Relaxed structures: W2NbCrN4

Biaxial strain was applied to W2NbCrN4 in the (0001) plane. Positive strain is tensile. Indices refer to the conventional cell of the ordered crystal (P3m1). The atoms and the rest of the lattice relaxed, so that the only stress is the imposed one.

W2NbCrN4 (P3m1), -2% biaxial strain in the (0001) plane, relaxed in r2SCAN:
{"group": "P3m1", "cell": {"a": 2.783, "c": 22.686}, "sites": [["Cr", "1a", 0, 0, 0.3778], ["Cr", "1a", 0, 0, 0.7465], ["N", "1b", "1/3", "2/3", 0.0638], ["N", "1b", "1/3", "2/3", 0.1934], ["N", "1b", "1/3", "2/3", 0.5675], ["N", "1b", "1/3", "2/3", 0.6892], ["N", "1c", "2/3", "1/3", 0.3232], ["N", "1c", "2/3", "1/3", 0.4346], ["N", "1c", "2/3", "1/3", 0.805], ["N", "1c", "2/3", "1/3", 0.925], ["Nb", "1a", 0, 0, 0.1276], ["Nb", "1a", 0, 0, 0.9972], ["W", "1a", 0, 0, 0.257], ["W", "1a", 0, 0, 0.4983], ["W", "1a", 0, 0, 0.6283], ["W", "1a", 0, 0, 0.8655]]}

W2NbCrN4 (P3m1), -2% biaxial strain in the (0001) plane, relaxed in PBEsol:
{"group": "P3m1", "cell": {"a": 2.771, "c": 22.548}, "sites": [["Cr", "1a", 0, 0, 0.3777], ["Cr", "1a", 0, 0, 0.7467], ["N", "1b", "1/3", "2/3", 0.0634], ["N", "1b", "1/3", "2/3", 0.1933], ["N", "1b", "1/3", "2/3", 0.5669], ["N", "1b", "1/3", "2/3", 0.6896], ["N", "1c", "2/3", "1/3", 0.3229], ["N", "1c", "2/3", "1/3", 0.4348], ["N", "1c", "2/3", "1/3", 0.8049], ["N", "1c", "2/3", "1/3", 0.9259], ["Nb", "1a", 0, 0, 0.1275], ["Nb", "1a", 0, 0, 0.9971], ["W", "1a", 0, 0, 0.257], ["W", "1a", 0, 0, 0.4982], ["W", "1a", 0, 0, 0.6283], ["W", "1a", 0, 0, 0.8659]]}

W2NbCrN4 (P3m1), -1% biaxial strain in the (0001) plane, relaxed in r2SCAN:
{"group": "P3m1", "cell": {"a": 2.812, "c": 22.57}, "sites": [["Cr", "1a", 0, 0, 0.3777], ["Cr", "1a", 0, 0, 0.7465], ["N", "1b", "1/3", "2/3", 0.0639], ["N", "1b", "1/3", "2/3", 0.1934], ["N", "1b", "1/3", "2/3", 0.5676], ["N", "1b", "1/3", "2/3", 0.6891], ["N", "1c", "2/3", "1/3", 0.3228], ["N", "1c", "2/3", "1/3", 0.4348], ["N", "1c", "2/3", "1/3", 0.805], ["N", "1c", "2/3", "1/3", 0.9249], ["Nb", "1a", 0, 0, 0.1277], ["Nb", "1a", 0, 0, 0.9972], ["W", "1a", 0, 0, 0.2572], ["W", "1a", 0, 0, 0.4982], ["W", "1a", 0, 0, 0.6284], ["W", "1a", 0, 0, 0.8654]]}

W2NbCrN4 (P3m1), -1% biaxial strain in the (0001) plane, relaxed in PBEsol:
{"group": "P3m1", "cell": {"a": 2.799, "c": 22.428}, "sites": [["Cr", "1a", 0, 0, 0.3777], ["Cr", "1a", 0, 0, 0.7466], ["N", "1b", "1/3", "2/3", 0.0636], ["N", "1b", "1/3", "2/3", 0.1933], ["N", "1b", "1/3", "2/3", 0.567], ["N", "1b", "1/3", "2/3", 0.6895], ["N", "1c", "2/3", "1/3", 0.3226], ["N", "1c", "2/3", "1/3", 0.435], ["N", "1c", "2/3", "1/3", 0.8049], ["N", "1c", "2/3", "1/3", 0.9258], ["Nb", "1a", 0, 0, 0.1276], ["Nb", "1a", 0, 0, 0.9971], ["W", "1a", 0, 0, 0.2571], ["W", "1a", 0, 0, 0.4982], ["W", "1a", 0, 0, 0.6283], ["W", "1a", 0, 0, 0.8658]]}

W2NbCrN4 (P3m1), +1% biaxial strain in the (0001) plane, relaxed in r2SCAN:
{"group": "P3m1", "cell": {"a": 2.869, "c": 22.342}, "sites": [["Cr", "1a", 0, 0, 0.3777], ["Cr", "1a", 0, 0, 0.7465], ["N", "1b", "1/3", "2/3", 0.0642], ["N", "1b", "1/3", "2/3", 0.1935], ["N", "1b", "1/3", "2/3", 0.5675], ["N", "1b", "1/3", "2/3", 0.6888], ["N", "1c", "2/3", "1/3", 0.3221], ["N", "1c", "2/3", "1/3", 0.4355], ["N", "1c", "2/3", "1/3", 0.805], ["N", "1c", "2/3", "1/3", 0.9249], ["Nb", "1a", 0, 0, 0.128], ["Nb", "1a", 0, 0, 0.9971], ["W", "1a", 0, 0, 0.2575], ["W", "1a", 0, 0, 0.4981], ["W", "1a", 0, 0, 0.6283], ["W", "1a", 0, 0, 0.8653]]}

W2NbCrN4 (P3m1), +1% biaxial strain in the (0001) plane, relaxed in PBEsol:
{"group": "P3m1", "cell": {"a": 2.855, "c": 22.199}, "sites": [["Cr", "1a", 0, 0, 0.3776], ["Cr", "1a", 0, 0, 0.7466], ["N", "1b", "1/3", "2/3", 0.0637], ["N", "1b", "1/3", "2/3", 0.1932], ["N", "1b", "1/3", "2/3", 0.567], ["N", "1b", "1/3", "2/3", 0.6892], ["N", "1c", "2/3", "1/3", 0.322], ["N", "1c", "2/3", "1/3", 0.4357], ["N", "1c", "2/3", "1/3", 0.8048], ["N", "1c", "2/3", "1/3", 0.9258], ["Nb", "1a", 0, 0, 0.1277], ["Nb", "1a", 0, 0, 0.997], ["W", "1a", 0, 0, 0.2574], ["W", "1a", 0, 0, 0.4981], ["W", "1a", 0, 0, 0.6282], ["W", "1a", 0, 0, 0.8657]]}

W2NbCrN4 (P3m1), +2% biaxial strain in the (0001) plane, relaxed in r2SCAN:
{"group": "P3m1", "cell": {"a": 2.897, "c": 22.228}, "sites": [["Cr", "1a", 0, 0, 0.3777], ["Cr", "1a", 0, 0, 0.7465], ["N", "1b", "1/3", "2/3", 0.0642], ["N", "1b", "1/3", "2/3", 0.1935], ["N", "1b", "1/3", "2/3", 0.5674], ["N", "1b", "1/3", "2/3", 0.6886], ["N", "1c", "2/3", "1/3", 0.3218], ["N", "1c", "2/3", "1/3", 0.4359], ["N", "1c", "2/3", "1/3", 0.805], ["N", "1c", "2/3", "1/3", 0.925], ["Nb", "1a", 0, 0, 0.1281], ["Nb", "1a", 0, 0, 0.9971], ["W", "1a", 0, 0, 0.2577], ["W", "1a", 0, 0, 0.498], ["W", "1a", 0, 0, 0.6282], ["W", "1a", 0, 0, 0.8652]]}

W2NbCrN4 (P3m1), +2% biaxial strain in the (0001) plane, relaxed in PBEsol:
{"group": "P3m1", "cell": {"a": 2.884, "c": 22.089}, "sites": [["Cr", "1a", 0, 0, 0.3776], ["Cr", "1a", 0, 0, 0.7467], ["N", "1b", "1/3", "2/3", 0.0638], ["N", "1b", "1/3", "2/3", 0.1933], ["N", "1b", "1/3", "2/3", 0.567], ["N", "1b", "1/3", "2/3", 0.6889], ["N", "1c", "2/3", "1/3", 0.3217], ["N", "1c", "2/3", "1/3", 0.4361], ["N", "1c", "2/3", "1/3", 0.8048], ["N", "1c", "2/3", "1/3", 0.9259], ["Nb", "1a", 0, 0, 0.1278], ["Nb", "1a", 0, 0, 0.997], ["W", "1a", 0, 0, 0.2575], ["W", "1a", 0, 0, 0.4981], ["W", "1a", 0, 0, 0.6282], ["W", "1a", 0, 0, 0.8656]]}

W2NbCrN4 (P3m1), +2% biaxial strain in the (0001) plane, other dimensions held, relaxed in r2SCAN:
{"group": "P3m1", "cell": {"a": 2.897, "c": 22.455}, "sites": [["Cr", "1a", 0, 0, 0.3775], ["Cr", "1a", 0, 0, 0.7464], ["N", "1b", "1/3", "2/3", 0.0643], ["N", "1b", "1/3", "2/3", 0.1935], ["N", "1b", "1/3", "2/3", 0.5678], ["N", "1b", "1/3", "2/3", 0.6884], ["N", "1c", "2/3", "1/3", 0.3218], ["N", "1c", "2/3", "1/3", 0.4359], ["N", "1c", "2/3", "1/3", 0.8053], ["N", "1c", "2/3", "1/3", 0.9247], ["Nb", "1a", 0, 0, 0.1281], ["Nb", "1a", 0, 0, 0.9972], ["W", "1a", 0, 0, 0.2575], ["W", "1a", 0, 0, 0.4979], ["W", "1a", 0, 0, 0.6282], ["W", "1a", 0, 0, 0.8653]]}

W2NbCrN4 (P3m1), +2% biaxial strain in the (0001) plane, other dimensions held, relaxed in PBEsol:
{"group": "P3m1", "cell": {"a": 2.884, "c": 22.313}, "sites": [["Cr", "1a", 0, 0, 0.3775], ["Cr", "1a", 0, 0, 0.7466], ["N", "1b", "1/3", "2/3", 0.0639], ["N", "1b", "1/3", "2/3", 0.1933], ["N", "1b", "1/3", "2/3", 0.5673], ["N", "1b", "1/3", "2/3", 0.6888], ["N", "1c", "2/3", "1/3", 0.3217], ["N", "1c", "2/3", "1/3", 0.4362], ["N", "1c", "2/3", "1/3", 0.8051], ["N", "1c", "2/3", "1/3", 0.9256], ["Nb", "1a", 0, 0, 0.1278], ["Nb", "1a", 0, 0, 0.9971], ["W", "1a", 0, 0, 0.2573], ["W", "1a", 0, 0, 0.498], ["W", "1a", 0, 0, 0.6282], ["W", "1a", 0, 0, 0.8657]]}
